Computed properties of RbLaTi2O6 (P4/mmm)

The starting structure is that of SrTiO3 (Pm-3m), with Sr replaced by equal parts of Rb and La in one ordered arrangement.

How was it computed?
VASP relaxed the cell in PBE, with PBE PAW potentials (O, Ti_sv, Rb_sv, La), a 520 eV cutoff, Gaussian smearing of 0.02 eV. That geometry also served for the hybrid PBE0 (VASP) and r2SCAN (Quantum ESPRESSO). A copy was also relaxed with the machine-learned potential SevenNet-l3i5.

Computing times, on virtual CPUs of a shared server
Method | k-points | One run
PBE (VASP) | 7×7×3 | not given
r2SCAN (Quantum ESPRESSO) | 7×7×3 | 5.5 min on 4 CPUs
PBE0 (VASP) | 4×4×2 | not given
SevenNet-l3i5 | n/a | under 1 s on 1 CPU
One run is the wall time to compute the 10-atom cell from scratch, at fixed geometry with those k-points, plus any analysis of its bands, orbitals and charges, which differs between methods.

A machine-learned potential finds that this structure, once disturbed, distorts and gains at least 26 meV per atom.

Where are the atoms?
Tetragonal, P4/mmm (No. 123), with a = 3.968 Å, c = 7.899 Å
O 4i (0, 1/2, 0.225), 1c (1/2, 1/2, 0), 1d (1/2, 1/2, 1/2)
Ti 2h (1/2, 1/2, 0.253)
Rb 1b (0, 0, 1/2)
La 1a (0, 0, 0)

Ti has 6 O at 1.95 to 2.00 Å.

What does the calculation predict?
Property | Method and value
Band gap (eV) | PBE gives 1.72, PBE0 gives 3.89, r2SCAN gives 2.20
Formation energy (eV/atom) | PBE gives −3.020, SevenNet-l3i5 gives −3.007
Volume per atom (Å³) | PBE gives 12.44, SevenNet-l3i5 gives 12.46
Highest TO phonon at Γ (cm⁻¹) | PBE gives 686, SevenNet-l3i5 gives 690

In PBE the gap is indirect; the valence edge is mainly O p; the conduction edge is mainly Ti d. mBJ in the program VASP has no result, as it failed a test of convergence.

What is known of its stability?
At 0 K, PBE finds it unstable, with imaginary vibration at the zone centre (down to 162i cm⁻¹).